Relaxed structures: Zr3TiTe8

One point defect at a time was put into Zr3TiTe8: Zr vacancy (site 1 of 2); Te vacancy (site 4 of 4). The perfect cell has 24 atoms. Its lattice was held, and the atoms relaxed.

Zr3TiTe8 (C2/m), relaxed in r2SCAN+rVV10:
{"group": "C2/m", "cell": {"a": 27.658, "b": 3.939, "c": 6.81, "beta": 104.2}, "sites": [["Te", "4i", 0.0629, 0.5, 0.2186], ["Te", "4i", 0.0649, 0, 0.7416], ["Te", "4i", 0.1827, 0, 0.5159], ["Te", "4i", 0.1834, 0.5, 0.0178], ["Ti", "2a", 0, 0, 0], ["Zr", "2d", 0, 0.5, 0.5], ["Zr", "4i", 0.2498, 0.5, 0.7494]]}

A neutral Zr vacancy (site 1 of 2) in Zr3TiTe8 (C2/m), 24-atom cell, relaxed in r2SCAN+D3(BJ):
23
Lattice="-1.6406 3.9345 6.5984 1.6406 3.9345 -6.5984 -13.7996 -1.9672 0.0641" pbc="T T T"
Zr -5.644 1.98 -4.885
Te -0.598 3.93 -4.915
Te -4.076 3.935 -3.532
Te -7.84 2.089 -3.05
Te -11.584 1.966 -1.668
Zr -6.493 0.001 -1.605
Te -1.379 1.965 -1.445
Te -1.382 5.899 -1.444
Te -5.171 2.132 -0.203
Te -5.164 5.754 -0.194
Ti 0.003 3.936 -0.009
Te -8.777 0.004 0.173
Te -8.875 3.939 0.384
Te -12.42 -0.003 1.491
Te -12.412 3.931 1.492
Zr -7.285 1.957 1.716
Te -2.223 3.933 1.691
Te -5.813 3.937 3.245
Zr -0.83 1.959 3.277
Zr -0.829 5.905 3.283
Te -9.486 1.85 3.547
Te -13.228 1.961 4.931
Ti -15.433 1.959 6.645

A neutral Zr vacancy (site 1 of 2) in Zr3TiTe8 (C2/m), 24-atom cell, relaxed in rVV10:
23
Lattice="-1.6543 3.9724 6.6684 1.6543 3.9724 -6.6684 -13.8371 -1.9862 0.0841" pbc="T T T"
Te -0.633 3.968 -4.957
Zr -5.663 1.994 -4.934
Te -4.177 3.97 -3.433
Te -7.941 2.027 -3.142
Te -11.587 1.988 -1.659
Zr -6.514 0.001 -1.621
Te -1.398 1.986 -1.457
Te -1.406 5.959 -1.453
Te -5.107 2.074 -0.147
Te -5.099 5.897 -0.127
Ti -13.832 1.99 0.085
Ti -13.833 5.951 0.077
Te -8.827 0.003 0.175
Te -8.794 3.976 0.225
Te -12.435 -0.001 1.538
Te -12.403 3.972 1.543
Zr -7.315 1.98 1.734
Te -2.253 3.974 1.717
Zr -0.839 1.978 3.321
Te -5.816 3.973 3.282
Zr -0.828 5.966 3.319
Te -9.586 1.926 3.545
Te -13.248 1.981 5.01

A neutral Zr vacancy (site 1 of 2) in Zr3TiTe8 (C2/m), 24-atom cell, relaxed in r2SCAN+rVV10:
23
Lattice="-1.6423 3.9388 6.6095 1.6423 3.9388 -6.6095 -13.829 -1.9694 0.0603" pbc="T T T"
Zr -5.657 1.983 -4.895
Te -0.599 3.935 -4.921
Te -4.098 3.939 -3.527
Te -7.865 2.073 -3.073
Te -11.613 1.969 -1.673
Zr -6.507 0.001 -1.61
Te -1.38 1.968 -1.446
Te -1.383 5.906 -1.445
Te -5.177 2.124 -0.201
Te -5.17 5.773 -0.187
Ti 0.002 3.94 -0.009
Te -8.792 0.004 0.17
Te -8.878 3.943 0.368
Te -12.45 -0.002 1.49
Te -12.44 3.936 1.492
Zr -7.298 1.959 1.715
Te -2.225 3.938 1.696
Te -5.827 3.94 3.247
Zr -0.831 1.963 3.285
Zr -0.83 5.912 3.29
Te -9.508 1.862 3.542
Te -13.258 1.964 4.937
Ti -15.466 1.961 6.655

A neutral Te vacancy (site 4 of 4) in Zr3TiTe8 (C2/m), 24-atom cell, relaxed in r2SCAN+D3(BJ):
23
Lattice="-1.6406 3.9345 6.5984 1.6406 3.9345 -6.5984 -13.7996 -1.9672 0.0641" pbc="T T T"
Zr -5.665 1.968 -4.912
Te -0.574 3.942 -4.892
Te -4.208 3.954 -3.367
Zr 0.809 1.965 -3.299
Zr -12.968 3.932 -3.233
Te -7.957 1.97 -3.137
Te -11.576 1.96 -1.651
Zr -6.527 3.955 -1.64
Te -1.381 1.966 -1.425
Te -1.367 5.9 -1.433
Te -5.033 5.905 -0.115
Ti -13.787 1.965 0.065
Ti -13.79 5.896 0.069
Te -8.757 0.016 0.154
Te -8.76 3.923 0.154
Te -12.402 -0.002 1.503
Te -12.414 3.935 1.506
Zr -7.338 1.969 1.695
Te -2.215 3.923 1.706
Te -5.846 3.919 3.23
Te -9.612 1.97 3.439
Te -13.214 1.97 4.948
Zr -8.168 3.918 4.959

A neutral Te vacancy (site 4 of 4) in Zr3TiTe8 (C2/m), 24-atom cell, relaxed in rVV10:
23
Lattice="-1.6543 3.9724 6.6684 1.6543 3.9724 -6.6684 -13.8371 -1.9862 0.0841" pbc="T T T"
Zr -5.652 1.987 -4.948
Te -0.604 3.983 -4.946
Te -4.176 3.991 -3.386
Zr 0.801 1.985 -3.339
Te -7.983 1.988 -3.154
Te -11.587 1.977 -1.651
Zr -6.537 4.02 -1.664
Te -1.397 5.957 -1.453
Te -1.417 1.984 -1.442
Te -5.011 5.961 -0.101
Ti 0 7.939 0
Ti -13.831 1.985 0.078
Te -8.785 0.022 0.165
Te -8.787 3.954 0.166
Te -12.419 -0.003 1.543
Te -12.433 3.973 1.546
Te -2.257 3.956 1.722
Zr -7.36 1.989 1.754
Te -5.828 3.958 3.281
Zr -14.658 -0.002 3.414
Te -9.678 1.989 3.479
Te -13.239 1.99 5.019
Zr -8.19 3.931 5.007

A neutral Te vacancy (site 4 of 4) in Zr3TiTe8 (C2/m), 24-atom cell, relaxed in r2SCAN+rVV10:
23
Lattice="-1.6423 3.9388 6.6095 1.6423 3.9388 -6.6095 -13.829 -1.9694 0.0603" pbc="T T T"
Zr -5.678 1.97 -4.923
Te -0.574 3.946 -4.899
Te -4.22 3.958 -3.376
Zr 0.81 1.968 -3.305
Zr -12.997 3.937 -3.243
Te -7.97 1.971 -3.143
Te -11.603 1.962 -1.657
Zr -6.543 3.967 -1.65
Te -1.381 1.967 -1.426
Te -1.368 5.906 -1.435
Te -5.046 5.911 -0.118
Ti -13.816 1.969 0.061
Ti -13.819 5.905 0.063
Te -8.771 0.017 0.152
Te -8.773 3.926 0.152
Te -12.431 -0.002 1.502
Te -12.442 3.939 1.505
Zr -7.358 1.971 1.704
Te -2.215 3.927 1.71
Te -5.861 3.923 3.233
Te -9.636 1.972 3.441
Te -13.243 1.972 4.954
Zr -8.185 3.915 4.96
